Relaxed structures: La2Pd3TiSn4

In La2Pd3TiSn4, one Sn atom in 12 (site 2 of 3) was replaced by In, Pb or Bi. All runs used one cell of 30 atoms, in which the atoms and the lattice relaxed.

La2Pd3TiSn4 (C222), relaxed in r2SCAN:
{"group": "C222", "cell": {"a": 6.318, "b": 6.326, "c": 11.557}, "sites": [["La", "4k", 0.25, 0.25, 0.7453], ["Pd", "2b", 0, 0.5, 0], ["Pd", "4k", 0.25, 0.25, 0.3686], ["Sn", "2c", 0, 0.5, 0.5], ["Sn", "2d", 0, 0, 0.5], ["Sn", "4k", 0.25, 0.25, 0.1383], ["Ti", "2a", 0, 0, 0]]}

La2Pd3TiSn4 (C222), relaxed in PBEsol:
{"group": "C222", "cell": {"a": 6.258, "b": 6.265, "c": 11.456}, "sites": [["La", "4k", 0.25, 0.25, 0.7458], ["Pd", "2b", 0, 0.5, 0], ["Pd", "4k", 0.25, 0.25, 0.3678], ["Sn", "2c", 0, 0.5, 0.5], ["Sn", "2d", 0, 0, 0.5], ["Sn", "4k", 0.25, 0.25, 0.1386], ["Ti", "2a", 0, 0, 0]]}

In substituting for Sn (site 2 of 3) in La2Pd3TiSn4 (C222), 1 in 12, relaxed in r2SCAN:
{"group": "C222", "cell": {"a": 6.304, "b": 18.904, "c": 11.618}, "sites": [["In", "2d", 0, 0, 0.5], ["La", "4k", 0.25, 0.25, 0.7438], ["La", "8l", 0.2498, 0.4168, 0.2546], ["Pd", "2b", 0, 0.5, 0], ["Pd", "4g", 0, 0.1669, 0], ["Pd", "4k", 0.25, 0.25, 0.3684], ["Pd", "8l", 0.2471, 0.4161, 0.6331], ["Sn", "2c", 0, 0.5, 0.5], ["Sn", "4h", 0, 0.1652, 0.5], ["Sn", "4h", 0, 0.3328, 0.5], ["Sn", "4k", 0.25, 0.25, 0.139], ["Sn", "8l", 0.2497, 0.0834, 0.8617], ["Ti", "2a", 0, 0, 0], ["Ti", "4g", 0, 0.3331, 0]]}

In substituting for Sn (site 2 of 3) in La2Pd3TiSn4 (C222), 1 in 12, relaxed in PBEsol:
{"group": "C222", "cell": {"a": 6.238, "b": 18.709, "c": 11.531}, "sites": [["In", "2d", 0, 0, 0.5], ["La", "4k", 0.25, 0.25, 0.744], ["La", "8l", 0.2499, 0.4169, 0.2543], ["Pd", "2b", 0, 0.5, 0], ["Pd", "4g", 0, 0.1671, 0], ["Pd", "4k", 0.25, 0.25, 0.3677], ["Pd", "8l", 0.247, 0.4162, 0.6341], ["Sn", "2c", 0, 0.5, 0.5], ["Sn", "4h", 0, 0.1651, 0.5], ["Sn", "4h", 0, 0.3329, 0.5], ["Sn", "4k", 0.25, 0.25, 0.1398], ["Sn", "8l", 0.2498, 0.0835, 0.8614], ["Ti", "2a", 0, 0, 0], ["Ti", "4g", 0, 0.3329, 0]]}

Pb substituting for Sn (site 2 of 3) in La2Pd3TiSn4 (C222), 1 in 12, relaxed in r2SCAN:
{"group": "C222", "cell": {"a": 6.332, "b": 18.965, "c": 11.609}, "sites": [["La", "4k", 0.25, 0.25, 0.7463], ["La", "8l", 0.2493, 0.4164, 0.2535], ["Pb", "2d", 0, 0, 0.5], ["Pd", "2b", 0, 0.5, 0], ["Pd", "4g", 0, 0.1669, 0], ["Pd", "4k", 0.25, 0.25, 0.3671], ["Pd", "8l", 0.2428, 0.414, 0.6345], ["Sn", "2c", 0, 0.5, 0.5], ["Sn", "4h", 0, 0.1672, 0.5], ["Sn", "4h", 0, 0.3323, 0.5], ["Sn", "4k", 0.25, 0.25, 0.1378], ["Sn", "8l", 0.2498, 0.0833, 0.8628], ["Ti", "2a", 0, 0, 0], ["Ti", "4g", 0, 0.3332, 0]]}

Pb substituting for Sn (site 2 of 3) in La2Pd3TiSn4 (C222), 1 in 12, relaxed in PBEsol:
{"group": "C222", "cell": {"a": 6.266, "b": 18.773, "c": 11.519}, "sites": [["La", "4k", 0.25, 0.25, 0.7466], ["La", "8l", 0.2494, 0.4164, 0.2529], ["Pb", "2d", 0, 0, 0.5], ["Pd", "2b", 0, 0.5, 0], ["Pd", "4g", 0, 0.167, 0], ["Pd", "4k", 0.25, 0.25, 0.3663], ["Pd", "8l", 0.2431, 0.4142, 0.6353], ["Sn", "2c", 0, 0.5, 0.5], ["Sn", "4h", 0, 0.1671, 0.5], ["Sn", "4h", 0, 0.3324, 0.5], ["Sn", "4k", 0.25, 0.25, 0.1383], ["Sn", "8l", 0.2497, 0.0833, 0.8625], ["Ti", "2a", 0, 0, 0], ["Ti", "4g", 0, 0.3331, 0]]}

Bi substituting for Sn (site 2 of 3) in La2Pd3TiSn4 (C222), 1 in 12, relaxed in r2SCAN:
{"group": "C222", "cell": {"a": 6.357, "b": 19.054, "c": 11.547}, "sites": [["Bi", "2d", 0, 0, 0.5], ["La", "4k", 0.25, 0.25, 0.7471], ["La", "8l", 0.2481, 0.4159, 0.2527], ["Pd", "2b", 0, 0.5, 0], ["Pd", "4g", 0, 0.1667, 0], ["Pd", "4k", 0.25, 0.25, 0.3669], ["Pd", "8l", 0.2427, 0.4134, 0.6336], ["Sn", "2c", 0, 0.5, 0.5], ["Sn", "4h", 0, 0.1686, 0.5], ["Sn", "4h", 0, 0.3319, 0.5], ["Sn", "4k", 0.25, 0.25, 0.1368], ["Sn", "8l", 0.2495, 0.0832, 0.8631], ["Ti", "2a", 0, 0, 0], ["Ti", "4g", 0, 0.3334, 0]]}

Bi substituting for Sn (site 2 of 3) in La2Pd3TiSn4 (C222), 1 in 12, relaxed in PBEsol:
{"group": "C222", "cell": {"a": 6.294, "b": 18.861, "c": 11.453}, "sites": [["Bi", "2d", 0, 0, 0.5], ["La", "4k", 0.25, 0.25, 0.7474], ["La", "8l", 0.2482, 0.4159, 0.252], ["Pd", "2b", 0, 0.5, 0], ["Pd", "4g", 0, 0.1668, 0], ["Pd", "4k", 0.25, 0.25, 0.3662], ["Pd", "8l", 0.2432, 0.4136, 0.6344], ["Sn", "2c", 0, 0.5, 0.5], ["Sn", "4h", 0, 0.1683, 0.5], ["Sn", "4h", 0, 0.3321, 0.5], ["Sn", "4k", 0.25, 0.25, 0.1373], ["Sn", "8l", 0.2495, 0.0832, 0.8629], ["Ti", "2a", 0, 0, 0], ["Ti", "4g", 0, 0.3333, 0]]}
